Relaxed structures: NbCoGa2

A uniaxial stress strained NbCoGa2 along [100]. Positive strain is tensile. Indices refer to the conventional cell of the ordered crystal (P4/mmm). The atoms and the rest of the lattice relaxed, so that the only stress is the imposed one.

NbCoGa2 (P4/mmm), spin-polarized, relaxed in HSE12s (doubtful):
{"group": "P4/mmm", "cell": {"a": 2.964, "c": 6.823}, "sites": [["Co", "1b", 0, 0, 0.5], ["Ga", "2h", 0.5, 0.5, 0.2792], ["Nb", "1a", 0, 0, 0]]}

NbCoGa2 (P4/mmm), -1% uniaxial strain along [100], spin-polarized, relaxed in r2SCAN:
{"group": "Pmmm", "cell": {"a": 2.864, "b": 2.9, "c": 6.699}, "sites": [["Co", "1c", 0, 0, 0.5], ["Ga", "2t", 0.5, 0.5, 0.2929], ["Nb", "1a", 0, 0, 0]]}

NbCoGa2 (P4/mmm), -1% uniaxial strain along [100], spin-polarized, relaxed in PBEsol:
{"group": "Pmmm", "cell": {"a": 2.843, "b": 2.877, "c": 6.679}, "sites": [["Co", "1c", 0, 0, 0.5], ["Ga", "2t", 0.5, 0.5, 0.2907], ["Nb", "1a", 0, 0, 0]]}

NbCoGa2 (P4/mmm), -1% uniaxial strain along [100], spin-polarized, relaxed in HSE12s (doubtful):
{"group": "Pmmm", "cell": {"a": 2.936, "b": 2.971, "c": 6.848}, "sites": [["Co", "1c", 0, 0, 0.5], ["Ga", "2t", 0.5, 0.5, 0.2789], ["Nb", "1a", 0, 0, 0]]}

NbCoGa2 (P4/mmm), -2% uniaxial strain along [100], spin-polarized, relaxed in r2SCAN:
{"group": "Pmmm", "cell": {"a": 2.835, "b": 2.905, "c": 6.73}, "sites": [["Co", "1c", 0, 0, 0.5], ["Ga", "2t", 0.5, 0.5, 0.2929], ["Nb", "1a", 0, 0, 0]]}

NbCoGa2 (P4/mmm), -2% uniaxial strain along [100], spin-polarized, relaxed in PBEsol:
{"group": "Pmmm", "cell": {"a": 2.814, "b": 2.884, "c": 6.713}, "sites": [["Co", "1c", 0, 0, 0.5], ["Ga", "2t", 0.5, 0.5, 0.2906], ["Nb", "1a", 0, 0, 0]]}

NbCoGa2 (P4/mmm), -2% uniaxial strain along [100], spin-polarized, relaxed in HSE12s (doubtful):
{"group": "Pmmm", "cell": {"a": 2.907, "b": 2.97, "c": 6.881}, "sites": [["Co", "1c", 0, 0, 0.5], ["Ga", "2t", 0.5, 0.5, 0.2794], ["Nb", "1a", 0, 0, 0]]}

NbCoGa2 (P4/mmm), -3% uniaxial strain along [100], spin-polarized, relaxed in r2SCAN:
{"group": "Pmmm", "cell": {"a": 2.807, "b": 2.909, "c": 6.765}, "sites": [["Co", "1c", 0, 0, 0.5], ["Ga", "2t", 0.5, 0.5, 0.2928], ["Nb", "1a", 0, 0, 0]]}

NbCoGa2 (P4/mmm), -3% uniaxial strain along [100], spin-polarized, relaxed in PBEsol:
{"group": "Pmmm", "cell": {"a": 2.785, "b": 2.888, "c": 6.75}, "sites": [["Co", "1c", 0, 0, 0.5], ["Ga", "2t", 0.5, 0.5, 0.2905], ["Nb", "1a", 0, 0, 0]]}

NbCoGa2 (P4/mmm), -3% uniaxial strain along [100], other dimensions held, spin-polarized, relaxed in r2SCAN:
{"group": "Pmmm", "cell": {"a": 2.807, "b": 2.893, "c": 6.671}, "sites": [["Co", "1c", 0, 0, 0.5], ["Ga", "2t", 0.5, 0.5, 0.2926], ["Nb", "1a", 0, 0, 0]]}

NbCoGa2 (P4/mmm), -3% uniaxial strain along [100], other dimensions held, spin-polarized, relaxed in PBEsol:
{"group": "Pmmm", "cell": {"a": 2.785, "b": 2.871, "c": 6.647}, "sites": [["Co", "1c", 0, 0, 0.5], ["Ga", "2t", 0.5, 0.5, 0.2903], ["Nb", "1a", 0, 0, 0]]}

NbCoGa2 (P4/mmm), -3% uniaxial strain along [100], other dimensions held, spin-polarized, relaxed in HSE12s (doubtful):
{"group": "Pmmm", "cell": {"a": 2.877, "b": 2.966, "c": 6.818}, "sites": [["Co", "1c", 0, 0, 0.5], ["Ga", "2t", 0.5, 0.5, 0.2838], ["Nb", "1a", 0, 0, 0]]}
